Crystal record: Ta2Ga (P63/mmc)

This crystal was built from Ti2Ga (P63/mmc) by replacing Ti by Ta.

The geometry is from PBE (VASP, 450 eV cutoff) under symmetry constraints. Single-point runs followed with LAK (VASP). Values from the machine-learned potential MACE-MPA-0 follow a separate relaxation.

Computing times, on virtual CPUs of a shared server
Method | k-points | One run
PBE (VASP) | 9×9×7 | 66 s on 1 CPU
LAK (VASP) | 9×9×7 | 4.8 min on 2 CPUs
MACE-MPA-0 | n/a | under 1 s on 1 CPU
One run is the wall time to compute the 6-atom cell from scratch, at fixed geometry with those k-points, plus any analysis of its bands, orbitals and charges, which differs between methods.

The density of states is a broadened average over interpolated bands, and can be 20% or more from the value at the Fermi level itself.

{"space_group": "P63/mmc (No. 194)", "abc_angstrom": [4.64, 4.64, 5.489], "angles": [90, 90, 120], "sites": [["Ta", "2d", 0.6667, 0.3333, 0.25], ["Ta", "2a", 0, 0, 0], ["Ga", "2c", 0.3333, 0.6667, 0.25]]}

Formation energy (eV/atom): PBE gives −0.101, MACE-MPA-0 gives −0.125
Volume per atom (Å³): PBE gives 17.05, MACE-MPA-0 gives 16.98
Bulk modulus (GPa): MACE-MPA-0 gives 203
Density of states at E_F (states/eV per atom): PBE gives 0.71, LAK gives 0.64

It has no band gap in PBE, and the states at the Fermi level are mainly Ta d.

At 0 K, MACE-MPA-0 finds a vibration that is very soft or unstable.